Relaxed structures: Cu2In

Hydrostatic pressure was applied to Cu2In. The atoms and the lattice relaxed at each pressure.

Cu2In (Cmcm), relaxed in LDA (GPAW):
{"group": "Cmcm", "cell": {"a": 8.612, "b": 4.651, "c": 4.238}, "sites": [["Cu", "8g", 0.1907, 0.1632, 0.75], ["In", "4c", 0, 0.284, 0.25]]}

Cu2In (Cmcm), relaxed in MS-B86bl (VASP):
{"group": "Cmcm", "cell": {"a": 8.757, "b": 4.723, "c": 4.314}, "sites": [["Cu", "8g", 0.1888, 0.1658, 0.75], ["In", "4c", 0, 0.2842, 0.25]]}

Cu2In (Cmcm), relaxed in HSE06 (our DFT code):
{"group": "Cmcm", "cell": {"a": 8.883, "b": 4.776, "c": 4.359}, "sites": [["Cu", "8g", 0.1902, 0.1655, 0.75], ["In", "4c", 0, 0.2827, 0.25]]}

Cu2In (Cmcm), relaxed in HISS (our DFT code):
{"group": "Cmcm", "cell": {"a": 8.837, "b": 4.732, "c": 4.369}, "sites": [["Cu", "8g", 0.1882, 0.1707, 0.75], ["In", "4c", 0, 0.2832, 0.25]]}

Cu2In (Cmcm), relaxed in WC (SIESTA):
{"group": "Cmcm", "cell": {"a": 8.822, "b": 4.731, "c": 4.293}, "sites": [["Cu", "8g", 0.1927, 0.1597, 0.75], ["In", "4c", 0, 0.2859, 0.25]]}

Cu2In (Cmcm), at 2 GPa, relaxed in r2SCAN (our DFT code):
{"group": "Cmcm", "cell": {"a": 8.728, "b": 4.681, "c": 4.307}, "sites": [["Cu", "8g", 0.1904, 0.1659, 0.75], ["In", "4c", 0, 0.2832, 0.25]]}

Cu2In (Cmcm), at 2 GPa, relaxed in PBEsol (our DFT code):
{"group": "Cmcm", "cell": {"a": 8.671, "b": 4.665, "c": 4.282}, "sites": [["Cu", "8g", 0.1899, 0.1657, 0.75], ["In", "4c", 0, 0.2844, 0.25]]}

Cu2In (Cmcm), at 2 GPa, relaxed in MS-B86bl (VASP):
{"group": "Cmcm", "cell": {"a": 8.713, "b": 4.689, "c": 4.293}, "sites": [["Cu", "8g", 0.1883, 0.167, 0.75], ["In", "4c", 0, 0.285, 0.25]]}

Cu2In (Cmcm), at 2 GPa, relaxed in HSE06 (our DFT code):
{"group": "Cmcm", "cell": {"a": 8.81, "b": 4.723, "c": 4.348}, "sites": [["Cu", "8g", 0.1885, 0.1695, 0.75], ["In", "4c", 0, 0.284, 0.25]]}

Cu2In (Cmcm), at 2 GPa, relaxed in HISS (our DFT code):
{"group": "Cmcm", "cell": {"a": 8.816, "b": 4.52, "c": 4.444}, "sites": [["Cu", "8g", 0.1833, 0.2066, 0.75], ["In", "4c", 0, 0.2719, 0.25]]}

Cu2In (Cmcm), at 2 GPa, relaxed in WC (SIESTA):
{"group": "Cmcm", "cell": {"a": 8.758, "b": 4.677, "c": 4.29}, "sites": [["Cu", "8g", 0.191, 0.1637, 0.75], ["In", "4c", 0, 0.2872, 0.25]]}

Cu2In (Cmcm), at 4 GPa, relaxed in r2SCAN (our DFT code):
{"group": "Cmcm", "cell": {"a": 8.665, "b": 4.632, "c": 4.305}, "sites": [["Cu", "8g", 0.1886, 0.17, 0.75], ["In", "4c", 0, 0.2845, 0.25]]}

Cu2In (Cmcm), at 4 GPa, relaxed in PBEsol (our DFT code):
{"group": "Cmcm", "cell": {"a": 8.61, "b": 4.621, "c": 4.278}, "sites": [["Cu", "8g", 0.1883, 0.1689, 0.75], ["In", "4c", 0, 0.2857, 0.25]]}

Cu2In (Cmcm), at 4 GPa, relaxed in MS-B86bl (VASP):
{"group": "Cmcm", "cell": {"a": 8.663, "b": 4.621, "c": 4.299}, "sites": [["Cu", "8g", 0.1877, 0.1722, 0.75], ["In", "4c", 0, 0.285, 0.25]]}

Cu2In (Cmcm), at 4 GPa, relaxed in HSE06 (our DFT code):
{"group": "Cmcm", "cell": {"a": 8.751, "b": 4.627, "c": 4.37}, "sites": [["Cu", "8g", 0.1865, 0.1788, 0.75], ["In", "4c", 0, 0.2829, 0.25]]}

Cu2In (Cmcm), at 4 GPa, relaxed in HISS (our DFT code):
{"group": "Cmcm", "cell": {"a": 8.806, "b": 4.449, "c": 4.432}, "sites": [["Cu", "8g", 0.1818, 0.2256, 0.75], ["In", "4c", 0, 0.2631, 0.25]]}

Cu2In (Cmcm), at 4 GPa, relaxed in WC (SIESTA):
{"group": "Cmcm", "cell": {"a": 8.705, "b": 4.638, "c": 4.281}, "sites": [["Cu", "8g", 0.1897, 0.1668, 0.75], ["In", "4c", 0, 0.2878, 0.25]]}

Cu2In (Cmcm), at 8 GPa, relaxed in r2SCAN (our DFT code):
{"group": "Cmcm", "cell": {"a": 8.559, "b": 4.557, "c": 4.294}, "sites": [["Cu", "8g", 0.1862, 0.1759, 0.75], ["In", "4c", 0, 0.2858, 0.25]]}

Cu2In (Cmcm), at 8 GPa, relaxed in PBEsol (our DFT code):
{"group": "Cmcm", "cell": {"a": 8.505, "b": 4.552, "c": 4.267}, "sites": [["Cu", "8g", 0.186, 0.1738, 0.75], ["In", "4c", 0, 0.2873, 0.25]]}

Cu2In (Cmcm), at 8 GPa, relaxed in LDA (GPAW):
{"group": "Cmcm", "cell": {"a": 8.398, "b": 4.499, "c": 4.228}, "sites": [["Cu", "8g", 0.1853, 0.1749, 0.75], ["In", "4c", 0, 0.288, 0.25]]}

Cu2In (Cmcm), at 8 GPa, relaxed in MS-B86bl (VASP):
{"group": "Cmcm", "cell": {"a": 8.582, "b": 4.568, "c": 4.267}, "sites": [["Cu", "8g", 0.187, 0.1735, 0.75], ["In", "4c", 0, 0.286, 0.25]]}

Cu2In (Cmcm), at 8 GPa, relaxed in HSE06 (our DFT code):
{"group": "Cmcm", "cell": {"a": 8.724, "b": 4.441, "c": 4.391}, "sites": [["Cu", "8g", 0.1824, 0.2133, 0.75], ["In", "4c", 0, 0.2697, 0.25]]}

Cu2In (Cmcm), at 8 GPa, relaxed in HISS (our DFT code):
{"group": "Cmcm", "cell": {"a": 8.731, "b": 4.395, "c": 4.391}, "sites": [["Cu", "8g", 0.1811, 0.236, 0.75], ["In", "4c", 0, 0.2578, 0.25]]}

Cu2In (Cmcm), at 8 GPa, relaxed in WC (SIESTA):
{"group": "Cmcm", "cell": {"a": 8.604, "b": 4.567, "c": 4.269}, "sites": [["Cu", "8g", 0.1875, 0.1721, 0.75], ["In", "4c", 0, 0.2888, 0.25]]}
